Computed properties of Co6GaAl5 (Cmmm)

The starting structure is a calculated one from the Alexandria database (agm006101083).

The geometry is from r2SCAN (our DFT code, 500 eV cutoff) under symmetry constraints. Values from the hybrid HSE06 (our DFT code), PBEsol (our DFT code) and the machine-learned potential SevenNet-0 follow a separate relaxation.

Computing times, on virtual CPUs of a shared AMD EPYC server
Method | k-points | One run
r2SCAN (our DFT code) | 9×9×6 | 2.3 min on 1 CPU
r2SCAN (VASP) | 9×9×6 | not given
PBEsol (our DFT code) | 9×9×6 | 91 s on 1 CPU
r2SCAN (our DFT code, second run) | 9×9×6 | 93 s on 1 CPU
HISS (our DFT code) | 9×9×6 | 3.9 min on 12 CPUs
HSE06 (our DFT code) | 9×9×6 | 76 s on 12 CPUs
SevenNet-0 | n/a | under 1 s on 1 CPU
One run is the wall time to compute the 12-atom cell from scratch, at fixed geometry with those k-points, plus any analysis of its bands, orbitals and charges, which differs between methods.

The properties listed below are for a state with no moment on Co. HSE06 tends to make a metal's bands too wide and its moments too large, so a GGA is often nearer to measurement. The density of states is a broadened average over interpolated bands, and can be 20% or more from the value at the Fermi level itself. The k-mesh alone can make changes of about 3% in the density of states, so its trend here is hardly resolved.

data_Co6GaAl5
_symmetry_space_group_name_H-M 'Cmmm'
_symmetry_Int_Tables_number 65
_cell_length_a 3.998
_cell_length_b 11.991
_cell_length_c 5.652
_cell_angle_alpha 90
_cell_angle_beta 90
_cell_angle_gamma 90
loop_
_atom_site_label
_atom_site_fract_x
_atom_site_fract_y
_atom_site_fract_z
Al1 0 0.5 0.5
Al2 0 0.1677 0
Al3 0 0.1669 0.5
Co1 0 0 0.2501
Co2 0 0.3334 0.2502
Ga1 0 0.5 0

At 0 K, PBEsol finds no imaginary vibration at the zone centre.

Property | r2SCAN | HSE06 | PBEsol | SevenNet-0
Formation energy (eV/atom) | −0.484 | −0.397 | −0.574 | −0.585
Volume per atom (Å³) | 11.29 | 11.15 | 11.27 | 11.69
Bulk modulus (GPa) | n/a | n/a | n/a | 189
Density of states within 0.4 eV of E_F (states/eV per atom) | 0.47 | 0.26 | 0.52 | n/a
Highest phonon at Γ (cm⁻¹) | n/a | n/a | 407 | 348

It has no band gap in r2SCAN, and the states at the Fermi level are mainly Co d. It has none in HISS or HSE06 either.